Relaxed structures: Mg2Cd2STe3

In Mg2Cd2STe3, every Cd atom was replaced by Zn or Hg. Each began in the structure of Mg2Cd2STe3, and the atoms and the lattice relaxed within its symmetry.

Mg2Cd2STe3 (Pmm2), relaxed in HSE06 (our DFT code):
{"group": "Pmm2", "cell": {"a": 4.487, "b": 9.001, "c": 6.256}, "sites": [["Cd", "1a", 0, 0, 0.9626], ["Cd", "1b", 0, 0.5, 0.0104], ["Mg", "2h", 0.5, 0.2258, 0.5183], ["S", "1c", 0.5, 0, 0.7419], ["Te", "1d", 0.5, 0.5, 0.7372], ["Te", "2g", 0, 0.2382, 0.2557]]}

Mg2Cd2STe3 (Pmm2), relaxed in rVV10+SOC (our DFT code):
{"group": "Pmm2", "cell": {"a": 4.529, "b": 9.084, "c": 6.276}, "sites": [["Cd", "1a", 0, 0, 0.9628], ["Cd", "1b", 0, 0.5, 0.0095], ["Mg", "2h", 0.5, 0.2247, 0.5191], ["S", "1c", 0.5, 0, 0.7405], ["Te", "1d", 0.5, 0.5, 0.7336], ["Te", "2g", 0, 0.2384, 0.2577]]}

Mg2Cd2STe3 (Pmm2), relaxed in r2SCAN+D4+SOC (our DFT code):
{"group": "Pmm2", "cell": {"a": 4.473, "b": 8.975, "c": 6.21}, "sites": [["Cd", "1a", 0, 0, 0.9611], ["Cd", "1b", 0, 0.5, 0.0112], ["Mg", "2h", 0.5, 0.2258, 0.5188], ["S", "1c", 0.5, 0, 0.742], ["Te", "1d", 0.5, 0.5, 0.7366], ["Te", "2g", 0, 0.2378, 0.2558]]}

Mg2Cd2STe3 (Pmm2), relaxed in r2SCAN-L (VASP):
{"group": "Pmm2", "cell": {"a": 4.489, "b": 8.978, "c": 6.232}, "sites": [["Cd", "1a", 0, 0, 0.9609], ["Cd", "1b", 0, 0.5, 0.0108], ["Mg", "2h", 0.5, 0.2253, 0.5181], ["S", "1c", 0.5, 0, 0.7396], ["Te", "1d", 0.5, 0.5, 0.7345], ["Te", "2g", 0, 0.2376, 0.2589]]}

Mg2Cd2STe3 (Pmm2), relaxed in PBEsol0+SOC (our DFT code):
{"group": "Pmm2", "cell": {"a": 4.434, "b": 8.921, "c": 6.184}, "sites": [["Cd", "1a", 0, 0, 0.9618], ["Cd", "1b", 0, 0.5, 0.0111], ["Mg", "2h", 0.5, 0.2259, 0.5189], ["S", "1c", 0.5, 0, 0.7443], ["Te", "1d", 0.5, 0.5, 0.7382], ["Te", "2g", 0, 0.2381, 0.2535]]}

Mg2Zn2STe3 (Pmm2), relaxed in HSE06 (our DFT code):
{"group": "Pmm2", "cell": {"a": 4.298, "b": 8.71, "c": 6.103}, "sites": [["Mg", "2h", 0.5, 0.2252, 0.5195], ["S", "1c", 0.5, 0, 0.762], ["Te", "1d", 0.5, 0.5, 0.7552], ["Te", "2g", 0, 0.2395, 0.2344], ["Zn", "1a", 0, 0, 0.9659], ["Zn", "1b", 0, 0.5, 0.0091]]}

Mg2Zn2STe3 (Pmm2), relaxed in r2SCAN+D4+SOC (our DFT code):
{"group": "Pmm2", "cell": {"a": 4.268, "b": 8.66, "c": 6.065}, "sites": [["Mg", "2h", 0.5, 0.225, 0.5199], ["S", "1c", 0.5, 0, 0.7638], ["Te", "1d", 0.5, 0.5, 0.7556], ["Te", "2g", 0, 0.2395, 0.233], ["Zn", "1a", 0, 0, 0.9654], ["Zn", "1b", 0, 0.5, 0.0093]]}

Mg2Zn2STe3 (Pmm2), relaxed in r2SCAN-L (VASP):
{"group": "Pmm2", "cell": {"a": 4.282, "b": 8.671, "c": 6.054}, "sites": [["Mg", "2h", 0.5, 0.2252, 0.5196], ["S", "1c", 0.5, 0, 0.7614], ["Te", "1d", 0.5, 0.5, 0.7547], ["Te", "2g", 0, 0.239, 0.2349], ["Zn", "1a", 0, 0, 0.9645], ["Zn", "1b", 0, 0.5, 0.0104]]}

Mg2Zn2STe3 (Pmm2), relaxed in PBEsol0+SOC (our DFT code):
{"group": "Pmm2", "cell": {"a": 4.242, "b": 8.621, "c": 6.057}, "sites": [["Mg", "2h", 0.5, 0.2252, 0.5198], ["S", "1c", 0.5, 0, 0.7645], ["Te", "1d", 0.5, 0.5, 0.7565], ["Te", "2g", 0, 0.2393, 0.2323], ["Zn", "1a", 0, 0, 0.965], ["Zn", "1b", 0, 0.5, 0.0099]]}

Mg2Hg2STe3 (Pmm2), relaxed in HSE06 (our DFT code):
{"group": "Pmm2", "cell": {"a": 4.507, "b": 9.049, "c": 6.217}, "sites": [["Hg", "1a", 0, 0, 0.9722], ["Hg", "1b", 0, 0.5, 0.0042], ["Mg", "2h", 0.5, 0.2241, 0.5192], ["S", "1c", 0.5, 0, 0.7408], ["Te", "1d", 0.5, 0.5, 0.7324], ["Te", "2g", 0, 0.2411, 0.256]]}

Mg2Hg2STe3 (Pmm2), relaxed in rVV10+SOC (our DFT code):
{"group": "Pmm2", "cell": {"a": 4.566, "b": 9.156, "c": 6.229}, "sites": [["Hg", "1a", 0, 0, 0.9725], ["Hg", "1b", 0, 0.5, 0.0023], ["Mg", "2h", 0.5, 0.2226, 0.5201], ["S", "1c", 0.5, 0, 0.7386], ["Te", "1d", 0.5, 0.5, 0.7265], ["Te", "2g", 0, 0.2416, 0.2599]]}

Mg2Hg2STe3 (Pmm2), relaxed in r2SCAN+D4+SOC (our DFT code):
{"group": "Pmm2", "cell": {"a": 4.493, "b": 9.026, "c": 6.154}, "sites": [["Hg", "1a", 0, 0, 0.9703], ["Hg", "1b", 0, 0.5, 0.0052], ["Mg", "2h", 0.5, 0.2242, 0.5199], ["S", "1c", 0.5, 0, 0.7408], ["Te", "1d", 0.5, 0.5, 0.7316], ["Te", "2g", 0, 0.2407, 0.2561]]}

Mg2Hg2STe3 (Pmm2), relaxed in r2SCAN-L (VASP):
{"group": "Pmm2", "cell": {"a": 4.534, "b": 9.051, "c": 6.217}, "sites": [["Hg", "1a", 0, 0, 0.9696], ["Hg", "1b", 0, 0.5, 0.0046], ["Mg", "2h", 0.5, 0.2238, 0.5188], ["S", "1c", 0.5, 0, 0.7358], ["Te", "1d", 0.5, 0.5, 0.7278], ["Te", "2g", 0, 0.2403, 0.2623]]}

Mg2Hg2STe3 (Pmm2), relaxed in PBEsol0+SOC (our DFT code):
{"group": "Pmm2", "cell": {"a": 4.441, "b": 8.954, "c": 6.136}, "sites": [["Hg", "1a", 0, 0, 0.9699], ["Hg", "1b", 0, 0.5, 0.006], ["Mg", "2h", 0.5, 0.2245, 0.52], ["S", "1c", 0.5, 0, 0.7444], ["Te", "1d", 0.5, 0.5, 0.7348], ["Te", "2g", 0, 0.2407, 0.2524]]}

Mg2Zn2STe3 (Pmm2), held on the lattice of Mg2Cd2STe3, relaxed in HSE06 (our DFT code):
{"group": "Pmm2", "cell": {"a": 4.487, "b": 9.001, "c": 6.256}, "sites": [["Mg", "2h", 0.5, 0.2244, 0.5184], ["S", "1c", 0.5, 0, 0.7587], ["Te", "1d", 0.5, 0.5, 0.758], ["Te", "2g", 0, 0.2402, 0.2348], ["Zn", "1a", 0, 0, 0.9718], ["Zn", "1b", 0, 0.5, 0.0052]]}

Mg2Zn2STe3 (Pmm2), held on the lattice of Mg2Cd2STe3, relaxed in r2SCAN+D4+SOC (our DFT code):
{"group": "Pmm2", "cell": {"a": 4.473, "b": 8.975, "c": 6.21}, "sites": [["Mg", "2h", 0.5, 0.2243, 0.5188], ["S", "1c", 0.5, 0, 0.7606], ["Te", "1d", 0.5, 0.5, 0.7585], ["Te", "2g", 0, 0.2402, 0.2334], ["Zn", "1a", 0, 0, 0.9713], ["Zn", "1b", 0, 0.5, 0.0052]]}

Mg2Zn2STe3 (Pmm2), held on the lattice of Mg2Cd2STe3, relaxed in r2SCAN-L (VASP):
{"group": "Pmm2", "cell": {"a": 4.489, "b": 8.978, "c": 6.232}, "sites": [["Mg", "2h", 0.5, 0.2237, 0.5184], ["S", "1c", 0.5, 0, 0.7582], ["Te", "1d", 0.5, 0.5, 0.7572], ["Te", "2g", 0, 0.24, 0.2357], ["Zn", "1a", 0, 0, 0.9715], ["Zn", "1b", 0, 0.5, 0.005]]}

Mg2Zn2STe3 (Pmm2), held on the lattice of Mg2Cd2STe3, relaxed in PBEsol0+SOC (our DFT code):
{"group": "Pmm2", "cell": {"a": 4.435, "b": 8.922, "c": 6.185}, "sites": [["Mg", "2h", 0.5, 0.2246, 0.5188], ["S", "1c", 0.5, 0, 0.762], ["Te", "1d", 0.5, 0.5, 0.7595], ["Te", "2g", 0, 0.2401, 0.2323], ["Zn", "1a", 0, 0, 0.9701], ["Zn", "1b", 0, 0.5, 0.0061]]}
